Trigonal Nb3SeS5 from first principles

Nb3SeS5 was modelled from ZrS2 (P-3m1) by replacing 16.7% of the S by Se in an ordered pattern, then replacing Zr by Nb.

The geometry is from r2SCAN+D3(BJ) (our DFT code, 500 eV cutoff) under symmetry constraints. Values from the hybrid HSE06+D3(BJ) (our DFT code), rVV10 (our DFT code) and optPBE-vdW (VASP) follow a separate relaxation.

Computing times, on virtual CPUs of a shared AMD EPYC server
Method | k-points | One run
r2SCAN+D3(BJ) (our DFT code) | 7×7×7 | 75 s on 1 CPU
rVV10 (our DFT code) | 7×7×7 | 50 s on 1 CPU
optPBE-vdW (VASP) | 7×7×7 | not given
r2SCAN (our DFT code) | 7×7×7 | 68 s on 1 CPU
HSE06+D3(BJ) (our DFT code) | 7×7×7 | 69 s on 8 CPUs
One run is the wall time to compute the 9-atom cell from scratch, at fixed geometry with those k-points, plus any analysis of its bands, orbitals and charges, which differs between methods.

The formation energy's elemental references include the S8 molecule. HSE06+D3(BJ) (our DFT code): In tests on layered crystals, this functional made a layer's own lattice about 1% too small, and put the layers about 3% too close. HSE06+D3(BJ) tends to make a metal's bands too wide and its moments too large, so a GGA is often nearer to measurement. optPBE-vdW is a nonlocal van der Waals functional whose exchange was fitted to molecular dimers. The density of states is a broadened average over interpolated bands, and can be 20% or more from the value at the Fermi level itself.

Property | r2SCAN+D3(BJ) | HSE06+D3(BJ) | rVV10 | optPBE-vdW
Formation energy (eV/atom) | −1.204 | −1.172 | −1.083 | −1.125
Volume per atom (Å³) | 19.74 | 18.07 | 20.39 | 20.61
Density of states at E_F (states/eV per atom) | 0.60 | 0.42 | 0.65 | 0.63
Highest phonon at Γ (cm⁻¹) | 393 | n/a | 367 | n/a

It has no band gap in r2SCAN+D3(BJ), and the states at the Fermi level are mainly Nb d and S p. It has none in HSE06+D3(BJ) either. The tight-binding model GFN1-xTB disagrees on the density of states at E_F, giving 1.07 states/eV per atom.

At 0 K, r2SCAN+D3(BJ) finds no imaginary vibration at the zone centre.

The crystal is trigonal, R3 (No. 146, hexagonal axes), with a = 5.869 Å, c = 17.869 Å. Its sites are Se 3a (0, 0, 0.9070); S 3a (0, 0, 0.2492), 3a (0, 0, 0.5825), 9b (0.0004, 0.3314, 0.0859); Nb 9b (0.6625, 0.0001, 0.0012).